Relaxed structures: W2MoSi6

One point defect at a time was put into W2MoSi6: Si vacancy (next to 3 Mo, 5 Si and 2 W); H interstitial. The perfect cell has 27 atoms. Its lattice was held, and the atoms relaxed.

A neutral H interstitial in W2MoSi6 (Fmmm), 27-atom cell, relaxed in PBE (Quantum ESPRESSO):
28
Lattice="0 -7.8662 0 6.8365 -3.9331 0 0 -3.9331 6.8406" pbc="T T T"
Mo 6.795 -11.764 0.041
Si 2.242 -9.123 0.037
Si 6.793 -9.131 0.043
Mo 4.52 -7.822 0.044
Si 6.821 -6.542 0.034
Mo 2.234 -3.893 0.045
Si 4.527 -10.448 0.051
Si 2.227 -6.543 0.052
Si 4.625 -5.239 0.138
Si 6.796 -13.069 2.317
W 4.518 -11.764 2.316
Si 2.245 -10.473 2.293
Si 6.796 -10.461 2.317
Si 4.519 -9.132 2.314
W 2.239 -7.831 2.317
W 6.796 -7.832 2.317
Si 4.51 -6.54 2.34
Si 2.237 -5.199 2.32
Si 2.136 -9.175 4.499
Si 6.774 -14.406 4.613
Si 4.513 -13.058 4.609
W 2.235 -11.755 4.603
W 6.796 -11.764 4.606
Si 4.529 -10.476 4.593
Si 6.799 -9.132 4.603
W 4.519 -7.828 4.605
Si 2.228 -6.513 4.595
H 3.369 -8.74 5.743
